Relaxed structures: Ge2Sc2Te5

In Ge2Sc2Te5, every Sc atom was replaced by V, Ga or Au. Each began in the structure of Ge2Sc2Te5, and the atoms and the lattice relaxed within its symmetry.

Ge2V2Te5 (P-3m1), spin-polarized, unstable to distortion according to a learned potential, relaxed in rVV10:
{"group": "P-3m1", "cell": {"a": 4.124, "c": 16.61}, "sites": [["Ge", "2d", "1/3", "2/3", 0.8915], ["Te", "1a", 0, 0, 0], ["Te", "2d", "1/3", "2/3", 0.2205], ["Te", "2d", "1/3", "2/3", 0.594], ["V", "2c", 0, 0, 0.3239]]}

Ge2Ga2Te5 (P-3m1), held on the lattice of Ge2Sc2Te5, relaxed in rVV10:
{"group": "P-3m1", "cell": {"a": 4.235, "c": 17.244}, "sites": [["Ga", "2c", 0, 0, 0.3255], ["Ge", "2d", "1/3", "2/3", 0.893], ["Te", "1a", 0, 0, 0], ["Te", "2d", "1/3", "2/3", 0.2041], ["Te", "2d", "1/3", "2/3", 0.5956]]}
